Relaxed structures: YCI

A uniaxial stress strained a sheet of YCI in its plane, at right angles to a shortest lattice vector. Positive strain is tensile. The atoms and the rest of the lattice relaxed, so that the only stress is the imposed one.

A sheet of YCI, relaxed in LDA (VASP):
6
Lattice="0 3.8088 0 -3.5583 -1.9044 0 0 0 19.9505" pbc="T T F"
I -2.09 1.904 6.545
Y -0.92 0 8.607
C -2.987 0 9.647
C -0.571 1.904 10.304
Y -2.639 1.904 11.344
I -1.468 0 13.405

A sheet of YCI, +1.5% uniaxial strain in its plane, at right angles to a shortest lattice vector, relaxed in LDA (VASP):
6
Lattice="0 3.8032 0 -3.6114 -1.9016 0 0 0 19.9505" pbc="T T F"
I -2.158 1.902 6.57
Y -0.957 0 8.623
C -3.032 0 9.661
C -0.58 1.902 10.29
Y -2.654 1.902 11.328
I -1.454 0 13.381

A sheet of YCI, +3% uniaxial strain in its plane, at right angles to a shortest lattice vector, relaxed in LDA (VASP):
6
Lattice="0 3.7971 0 -3.6648 -1.8986 0 0 0 19.9505" pbc="T T F"
I -2.227 1.899 6.593
Y -0.995 0 8.637
C -3.078 0 9.674
C -0.587 1.899 10.276
Y -2.67 1.899 11.313
I -1.438 0 13.357

A sheet of YCI, +4.5% uniaxial strain in its plane, at right angles to a shortest lattice vector, relaxed in LDA (VASP):
6
Lattice="0 3.7906 0 -3.7182 -1.8953 0 0 0 19.9505" pbc="T T F"
I -2.295 1.895 6.616
Y -1.031 0 8.65
C -3.125 0 9.686
C -0.593 1.895 10.264
Y -2.687 1.895 11.3
I -1.423 0 13.335

A sheet of YCI, +4.5% uniaxial strain in its plane, at right angles to a shortest lattice vector, other dimensions held, relaxed in LDA (VASP):
6
Lattice="0 3.8089 0 -3.7182 -1.9044 0 0 0 19.9505" pbc="T T F"
I -2.29 1.904 6.622
Y -1.03 0 8.653
C -3.124 0 9.688
C -0.594 1.904 10.263
Y -2.688 1.904 11.297
I -1.428 0 13.329
